Relaxed structures: Ag3In4Sb

Shear strain was applied to Ag3In4Sb between [100] and [010]. The strain is the decrease of the right angle between them, in hundredths of a radian. Indices refer to the conventional cell of the ordered crystal (Pm). Only the atoms relaxed in the strained cells.

Ag3In4Sb (Pm), +0.75% shear strain between [100] and [010], relaxed in PBEsol:
8
Lattice="-0.2312 -0.0009 7.3006 0.0167 4.4487 0 -5.647 -0.0212 -0.0001" pbc="T T T"
In -1.725 0.001 0.531
Ag -0.185 2.224 1.37
In -4.296 4.426 2.081
In -2.399 2.208 3.11
Sb -0.23 4.44 4.634
Ag -3.117 -0.006 5.014
Ag -1.518 2.217 5.948
In -4.328 2.217 6.515

Ag3In4Sb (Pm), +1.5% shear strain between [100] and [010], relaxed in PBEsol:
8
Lattice="-0.2312 -0.0017 7.3006 0.0334 4.4487 0 -5.647 -0.0424 -0.0001" pbc="T T T"
In -1.726 0.003 0.53
Ag -0.177 2.224 1.369
In -4.28 4.403 2.081
In -2.39 2.191 3.11
Sb -0.213 4.432 4.634
Ag -3.117 -0.012 5.013
Ag -1.51 2.21 5.948
In -4.319 2.209 6.515

Ag3In4Sb (Pm), +2.25% shear strain between [100] and [010], relaxed in PBEsol:
8
Lattice="-0.2312 -0.0026 7.3006 0.05 4.4487 0 -5.647 -0.0635 -0.0001" pbc="T T T"
In -1.727 0.004 0.53
Ag -0.17 2.225 1.37
In -4.263 4.38 2.081
In -2.381 2.175 3.111
Sb -0.197 4.424 4.634
Ag -3.117 -0.018 5.012
Ag -1.501 2.203 5.949
In -4.31 2.201 6.516
